Monoclinic CrFe4 from first principles

The starting structure is that of Fe (Im-3m), with 1/5 of the Fe replaced by Cr in one ordered arrangement.

Method
PBEsol: plane-wave DFT (Quantum ESPRESSO), gave the structure
MACE-MPA-0: machine-learned potential, relaxed for itself

Computing times, on virtual CPUs of a shared server
Method | k-points | One run
PBEsol (Quantum ESPRESSO) | 10×10×16 | 3.9 min on 16 CPUs
MACE-MPA-0 | n/a | under 1 s on 1 CPU
One run is the wall time to compute the 5-atom cell from scratch, at fixed geometry with those k-points, plus any analysis of its bands, orbitals and charges, which differs between methods.

The density of states is a broadened average over interpolated bands, and can be 20% or more from the value at the Fermi level itself. Bulk CrFe4 was computed with parallel spins. At its relaxed geometry under PBEsol, one antiparallel start ends about 290 meV per magnetic atom higher, and no other order was tried. The k-mesh alone can make changes of about 3% in the density of states, so its trend here is hardly resolved.

Structure
data_CrFe4
_symmetry_space_group_name_H-M 'C2/m'
_symmetry_Int_Tables_number 12
_cell_length_a 11.554
_cell_length_b 3.958
_cell_length_c 2.419
_cell_angle_alpha 90
_cell_angle_beta 97.94
_cell_angle_gamma 90
loop_
_atom_site_label
_atom_site_fract_x
_atom_site_fract_y
_atom_site_fract_z
Cr1 0 0.5 0
Fe1 0.0998 0 0.3997
Fe2 0.3 0 0.1972

Stability
At 0 K, MACE-MPA-0 finds no imaginary vibration in a supercell of 80 atoms. In PBEsol it is unstable against its elements.

Properties
Property | PBEsol | MACE-MPA-0
Formation energy (eV/atom) | 0.028 | 0.032
Spin moment per atom (μB) | 1.62 | n/a
Volume per atom (Å³) | 10.95 | 11.80
Bulk modulus (GPa) | n/a | 186
Density of states at E_F (states/eV per atom) | 0.87 | n/a

It has no band gap in PBEsol, and the states at the Fermi level are mainly Fe d and Cr d.